Relaxed structures from a DFT study of As on Li's site in LiTaO3 (R3c)

They can include metastable forms and reference structures, such as a clean host or a free molecule. Learned potentials proposed many of the starting structures, and made any amorphous part.

A periodic cell (AsLi15O48Ta16, charge +2), relaxed in HSE06:
80
Lattice="5.1374 -8.8982 0 -5.1374 -8.8982 0 -5.1374 -2.9661 -9.201" pbc="T T T"
Li -7.654 -16.254 -9.167
Li -2.646 -16.304 -9.171
Li -5.095 -11.938 -9.172
As 0.015 -11.862 -8.952
Ta -5.14 -14.83 -8.456
Ta -7.539 -10.354 -8.529
Ta -2.67 -10.26 -8.524
Ta -5.196 -6.091 -8.528
O -4.247 -19.597 -7.681
O -1.45 -11.674 -7.665
O -4.569 -4.314 -7.677
O -4.121 -16.142 -7.506
O -1.636 -15.062 -7.486
O -6.784 -15.049 -7.51
O -4.504 -13.286 -7.514
O -6.684 -11.678 -7.481
O -4.202 -10.587 -7.488
O -7.065 -8.854 -7.493
O -1.949 -8.84 -7.491
O -4.138 -7.245 -7.486
Li -5.143 -17.783 -6.942
Li -2.576 -13.359 -6.945
Li -7.695 -13.348 -6.944
Li -5.134 -8.901 -6.754
Ta -2.579 -16.324 -6.148
Ta -5.122 -11.875 -6.147
Ta -0.001 -11.867 -6.062
Ta -2.568 -7.404 -6.148
O -3.591 -17.656 -5.231
O -3.205 -14.785 -5.2
O -6.13 -13.18 -5.191
O -0.992 -13.199 -5.235
O -3.461 -12.077 -5.227
O -5.736 -10.339 -5.193
O -0.654 -10.331 -5.244
O -3.579 -8.698 -5.187
O -6.087 -7.647 -5.186
O -0.928 -7.62 -5.194
O -3.213 -5.851 -5.235
O -3.481 -3.159 -5.244
Li -5.135 -14.833 -4.666
Li -7.665 -10.367 -4.579
Li -2.599 -10.359 -4.576
Li -5.136 -5.975 -4.575
Ta -2.583 -13.363 -3.88
Ta -0.005 -8.884 -3.881
Ta -2.554 -4.455 -3.881
Ta -5.139 -8.899 -3.84
O -1.636 -18.026 -2.889
O -1.555 -14.635 -2.927
O -4.223 -13.539 -2.911
O 0.934 -13.536 -2.928
O -1.918 -11.828 -2.93
O -4.118 -10.195 -2.882
O 0.985 -10.215 -2.923
O -1.624 -9.128 -2.93
O -4.519 -7.358 -2.893
O 0.66 -7.365 -2.917
O -1.574 -5.782 -2.909
O -1.956 -2.919 -2.939
Li -2.505 -16.323 -2.303
Li -5.165 -11.808 -2.309
Li -2.607 -7.467 -2.313
Li 0.001 -11.865 -2.239
Ta 0.004 -5.936 -1.669
Ta 0.034 -14.769 -1.596
Ta -2.527 -10.445 -1.598
Ta 2.502 -10.392 -1.597
O -1.082 -15.986 -0.612
O -0.617 -13.267 -0.618
O -3.593 -11.681 -0.605
O 1.533 -11.698 -0.613
O -0.909 -10.612 -0.61
O -3.035 -8.855 -0.614
O 1.968 -8.836 -0.612
O -0.934 -7.255 -0.605
O -3.491 -6.168 -0.608
O 1.611 -6.09 -0.603
O -0.669 -4.458 -0.61
O -1.018 -1.85 -0.615

A periodic cell (AsLi15O48Ta16, charge +4), relaxed in DD-RSH-CAM:
80
Lattice="5.1374 -8.8982 0 -5.1374 -8.8982 0 -5.1374 -2.9661 -9.201" pbc="T T T"
Li -7.628 -16.283 -9.188
Li -2.635 -16.292 -9.194
Li -5.118 -11.96 -9.193
As 0.011 -11.88 -8.881
Ta -5.131 -14.846 -8.455
Ta -7.568 -10.352 -8.497
Ta -2.662 -10.306 -8.494
Ta -5.154 -6.082 -8.494
O -4.281 -19.637 -7.651
O -1.401 -11.718 -7.65
O -4.563 -4.282 -7.652
O -4.101 -16.127 -7.498
O -6.755 -15.09 -7.5
O -1.618 -15.076 -7.502
O -4.529 -13.309 -7.503
O -6.682 -11.687 -7.5
O -4.139 -10.635 -7.463
O -7.114 -8.906 -7.464
O -1.943 -8.867 -7.507
O -4.13 -7.201 -7.464
Li -5.134 -17.782 -6.974
Li -7.66 -13.364 -6.973
Li -2.585 -13.392 -6.972
Li -5.126 -8.916 -6.728
Ta -2.591 -16.332 -6.137
Ta -5.109 -11.909 -6.137
Ta -2.546 -7.401 -6.136
Ta 0.009 -11.881 -5.986
O -3.619 -17.624 -5.194
O -3.178 -14.814 -5.155
O -6.129 -13.17 -5.154
O -0.962 -13.216 -5.158
O -3.476 -12.147 -5.191
O -5.709 -10.353 -5.223
O -0.66 -10.366 -5.162
O -3.582 -8.697 -5.216
O -6.088 -7.68 -5.214
O -3.152 -5.863 -5.195
O -3.485 -3.153 -5.157
O -0.943 -7.648 -5.148
Li -5.13 -14.845 -4.664
Li -2.654 -10.393 -4.615
Li -7.643 -10.315 -4.618
Li -5.085 -6.032 -4.614
Ta -2.565 -13.427 -3.851
Ta -5.13 -8.916 -3.875
Ta -0.045 -8.88 -3.852
Ta -2.505 -4.434 -3.85
O -1.634 -18.047 -2.941
O -4.185 -13.605 -2.869
O 0.979 -13.593 -2.859
O -1.959 -11.86 -2.862
O -4.103 -10.214 -2.934
O 1.007 -10.182 -2.858
O -4.513 -7.372 -2.939
O 0.613 -7.383 -2.869
O -1.537 -5.748 -2.868
O -1.559 -14.681 -2.827
O -1.633 -9.118 -2.827
O -1.916 -2.934 -2.83
Li -2.563 -16.366 -2.421
Li -5.101 -11.862 -2.374
Li -2.588 -7.407 -2.421
Li 0.006 -11.879 -2.226
Ta 0.106 -14.811 -1.626
Ta -2.575 -10.5 -1.627
Ta 2.496 -10.332 -1.626
Ta 0.011 -5.949 -1.629
O -0.562 -13.367 -0.583
O -3.617 -11.704 -0.61
O 1.588 -11.627 -0.578
O -0.996 -10.636 -0.579
O 1.977 -8.819 -0.616
O -1.006 -7.279 -0.602
O -3.464 -6.205 -0.609
O 1.667 -6.157 -0.596
O -0.633 -4.393 -0.609
O -0.769 -16.409 -0.507
O -3.525 -8.937 -0.507
O -0.814 -1.393 -0.509

A periodic cell (AsLi15O48Ta16, charge +3, net moment 1 μB), relaxed in DD-RSH-CAM:
80
Lattice="5.1374 -8.8982 0 -5.1374 -8.8982 0 -5.1374 -2.9661 -9.201" pbc="T T T"
Li -7.644 -16.255 -9.182
Li -2.649 -16.293 -9.186
Li -5.105 -11.946 -9.19
As 0.013 -11.863 -8.909
Ta -5.138 -14.83 -8.461
Ta -7.552 -10.346 -8.527
Ta -2.669 -10.271 -8.523
Ta -5.183 -6.081 -8.528
O -4.267 -19.613 -7.684
O -1.425 -11.686 -7.677
O -4.574 -4.288 -7.683
O -4.112 -16.118 -7.507
O -6.766 -15.068 -7.511
O -1.626 -15.075 -7.504
O -4.529 -13.291 -7.515
O -6.678 -11.664 -7.501
O -4.165 -10.613 -7.484
O -7.106 -8.875 -7.487
O -1.963 -8.843 -7.509
O -4.133 -7.202 -7.485
Li -5.152 -17.766 -6.96
Li -2.585 -13.377 -6.965
Li -7.673 -13.347 -6.961
Li -5.134 -8.9 -6.75
Ta -2.588 -16.323 -6.149
Ta -5.117 -11.881 -6.148
Ta -2.564 -7.394 -6.149
Ta -0.001 -11.866 -6.033
O -3.612 -17.625 -5.219
O -3.185 -14.792 -5.187
O -6.137 -13.157 -5.182
O -0.984 -13.191 -5.209
O -3.477 -12.111 -5.215
O -5.719 -10.339 -5.213
O -0.653 -10.344 -5.214
O -3.588 -8.682 -5.208
O -6.095 -7.663 -5.206
O -0.945 -7.636 -5.181
O -3.178 -5.848 -5.223
O -3.493 -3.155 -5.214
Li -5.136 -14.831 -4.692
Li -2.631 -10.366 -4.595
Li -7.656 -10.336 -4.596
Li -5.115 -5.995 -4.595
Ta -2.575 -13.387 -3.873
Ta -5.138 -8.899 -3.864
Ta -0.027 -8.877 -3.872
Ta -2.536 -4.438 -3.873
O -1.63 -18.037 -2.917
O -1.558 -14.641 -2.883
O -4.204 -13.571 -2.899
O 0.957 -13.564 -2.905
O -1.952 -11.837 -2.906
O -4.11 -10.186 -2.912
O 0.997 -10.182 -2.901
O -1.625 -9.123 -2.883
O -4.53 -7.359 -2.919
O 0.624 -7.367 -2.901
O -1.555 -5.75 -2.898
O -1.95 -2.921 -2.892
Li -5.138 -11.814 -2.353
Li -2.611 -7.439 -2.355
Li -2.523 -16.342 -2.346
Li 0.002 -11.865 -2.245
Ta 0.004 -5.936 -1.669
Ta 0.064 -14.782 -1.613
Ta -2.554 -10.463 -1.616
Ta 2.5 -10.358 -1.613
O -0.939 -16.156 -0.562
O -0.587 -13.308 -0.607
O -3.609 -11.682 -0.619
O 1.554 -11.65 -0.602
O -0.96 -10.621 -0.601
O -3.257 -8.895 -0.56
O 1.974 -8.822 -0.625
O -0.983 -7.257 -0.62
O -3.483 -6.182 -0.621
O 1.636 -6.125 -0.615
O -0.649 -4.417 -0.621
O -0.942 -1.642 -0.564

A periodic cell (AsLi15O48Ta16, charge +2), relaxed in DD-RSH-CAM:
80
Lattice="5.1374 -8.8982 0 -5.1374 -8.8982 0 -5.1374 -2.9661 -9.201" pbc="T T T"
Li -2.661 -16.303 -9.18
Li -7.645 -16.243 -9.175
Li -5.09 -11.952 -9.181
As 0.013 -11.864 -8.889
Ta -5.138 -14.83 -8.466
Ta -7.531 -10.354 -8.547
Ta -2.676 -10.252 -8.542
Ta -5.199 -6.097 -8.547
O -4.241 -19.625 -7.684
O -1.427 -11.655 -7.673
O -4.596 -4.304 -7.681
O -4.117 -16.124 -7.505
O -6.771 -15.062 -7.509
O -1.619 -15.077 -7.483
O -4.521 -13.291 -7.512
O -6.677 -11.656 -7.478
O -4.184 -10.603 -7.487
O -7.088 -8.862 -7.492
O -1.971 -8.846 -7.487
O -4.132 -7.222 -7.486
Li -2.586 -13.377 -6.951
Li -5.154 -17.765 -6.947
Li -7.675 -13.348 -6.95
Li -5.134 -8.901 -6.75
Ta -2.578 -16.326 -6.155
Ta -5.12 -11.873 -6.153
Ta -2.571 -7.402 -6.154
Ta -0.001 -11.867 -6.047
O -3.599 -17.639 -5.227
O -3.187 -14.791 -5.197
O -6.133 -13.161 -5.19
O -0.995 -13.185 -5.229
O -3.471 -12.093 -5.223
O -5.715 -10.341 -5.191
O -0.641 -10.335 -5.237
O -3.587 -8.678 -5.186
O -6.099 -7.664 -5.184
O -0.943 -7.632 -5.192
O -3.195 -5.852 -5.231
O -3.491 -3.169 -5.237
Li -5.135 -14.833 -4.691
Li -7.657 -10.361 -4.579
Li -2.61 -10.356 -4.575
Li -5.135 -5.984 -4.575
Ta -2.583 -13.363 -3.878
Ta -0.005 -8.882 -3.878
Ta -2.553 -4.456 -3.879
Ta -5.139 -8.899 -3.838
O -1.624 -18.041 -2.889
O -1.547 -14.62 -2.928
O -4.212 -13.55 -2.906
O 0.947 -13.548 -2.925
O -1.935 -11.832 -2.926
O -4.11 -10.178 -2.883
O 0.99 -10.198 -2.92
O -1.615 -9.142 -2.932
O -4.538 -7.36 -2.893
O 0.646 -7.369 -2.912
O -1.569 -5.768 -2.906
O -1.973 -2.92 -2.941
Li -2.495 -16.329 -2.313
Li -5.166 -11.797 -2.32
Li -2.616 -7.474 -2.325
Li 0.002 -11.866 -2.235
Ta 0.004 -5.936 -1.682
Ta 0.029 -14.778 -1.594
Ta -2.533 -10.433 -1.595
Ta 2.514 -10.392 -1.596
O -1.098 -15.958 -0.611
O -0.595 -13.269 -0.618
O -3.6 -11.662 -0.604
O 1.524 -11.676 -0.615
O -0.922 -10.63 -0.611
O -3.004 -8.857 -0.611
O 1.989 -8.841 -0.609
O -0.931 -7.237 -0.599
O -3.505 -6.184 -0.607
O 1.594 -6.096 -0.597
O -0.655 -4.47 -0.602
O -1.034 -1.874 -0.615

A periodic cell (AsLi15O48Ta16, charge +3, atomic moments summing to 0.9 μB), relaxed in r2SCAN:
80
Lattice="5.1374 -8.8982 0 -5.1374 -8.8982 0 -5.1374 -2.9661 -9.201" pbc="T T T"
Li -7.65 -16.251 -9.161
Li -2.649 -16.3 -9.164
Li -5.098 -11.941 -9.169
As 0.013 -11.864 -8.934
Ta -5.139 -14.83 -8.457
Ta -7.543 -10.346 -8.52
Ta -2.675 -10.264 -8.514
Ta -5.187 -6.091 -8.52
O -4.265 -19.583 -7.676
O -1.454 -11.699 -7.667
O -4.549 -4.307 -7.674
O -4.122 -16.152 -7.511
O -1.652 -15.052 -7.503
O -6.791 -15.042 -7.515
O -4.493 -13.283 -7.52
O -6.684 -11.698 -7.501
O -4.199 -10.582 -7.484
O -7.063 -8.861 -7.488
O -1.929 -8.831 -7.51
O -4.141 -7.247 -7.485
Li -5.147 -17.772 -6.943
Li -2.581 -13.369 -6.947
Li -7.681 -13.347 -6.943
Li -5.134 -8.899 -6.727
Ta -2.587 -16.324 -6.149
Ta -5.118 -11.882 -6.149
Ta -2.564 -7.395 -6.15
Ta 0 -11.866 -6.046
O -3.602 -17.661 -5.227
O -3.217 -14.782 -5.197
O -6.13 -13.189 -5.19
O -0.972 -13.225 -5.213
O -3.452 -12.084 -5.222
O -5.749 -10.334 -5.213
O -0.688 -10.337 -5.22
O -3.578 -8.711 -5.207
O -6.076 -7.638 -5.205
O -0.922 -7.614 -5.191
O -3.213 -5.84 -5.232
O -3.469 -3.128 -5.219
Li -5.136 -14.831 -4.676
Li -2.63 -10.366 -4.576
Li -7.657 -10.337 -4.578
Li -5.115 -5.993 -4.576
Ta -2.575 -13.385 -3.88
Ta -5.139 -8.899 -3.863
Ta -0.025 -8.878 -3.879
Ta -2.539 -4.439 -3.879
O -1.652 -18.017 -2.917
O -1.568 -14.668 -2.89
O -4.226 -13.54 -2.908
O 0.935 -13.532 -2.916
O -1.913 -11.834 -2.918
O -4.116 -10.213 -2.913
O 0.981 -10.217 -2.912
O -1.643 -9.101 -2.89
O 0.662 -7.362 -2.911
O -4.502 -7.35 -2.921
O -1.57 -5.784 -2.906
O -1.921 -2.916 -2.901
Li -2.527 -16.34 -2.332
Li -5.137 -11.817 -2.339
Li -2.608 -7.435 -2.342
Li 0.002 -11.865 -2.227
Ta 0.005 -5.935 -1.671
Ta 0.059 -14.773 -1.613
Ta -2.542 -10.465 -1.617
Ta 2.493 -10.368 -1.615
O -0.952 -16.164 -0.585
O -0.622 -13.295 -0.612
O -3.602 -11.705 -0.619
O 1.56 -11.688 -0.606
O -0.931 -10.597 -0.604
O -3.255 -8.881 -0.585
O 1.951 -8.816 -0.625
O -0.962 -7.287 -0.626
O -3.467 -6.164 -0.621
O 1.652 -6.092 -0.62
O -0.686 -4.42 -0.628
O -0.93 -1.65 -0.586
